Relaxed structures: YSc2F9

In YSc2F9, every Y atom was replaced by In, La, Lu or Bi. Each began in the structure of YSc2F9, and the atoms and the lattice relaxed within its symmetry.

BiSc2F9 (Cmmm), held on the lattice of YSc2F9, relaxed in PBEsol:
{"group": "Cmmm", "cell": {"a": 5.828, "b": 17.498, "c": 4.146}, "sites": [["Bi", "2a", 0, 0, 0], ["F", "2d", 0, 0, 0.5], ["F", "4e", 0.25, 0.25, 0], ["F", "4j", 0, 0.3259, 0.5], ["F", "8p", 0.2334, 0.4084, 0], ["Sc", "4i", 0, 0.3268, 0]]}
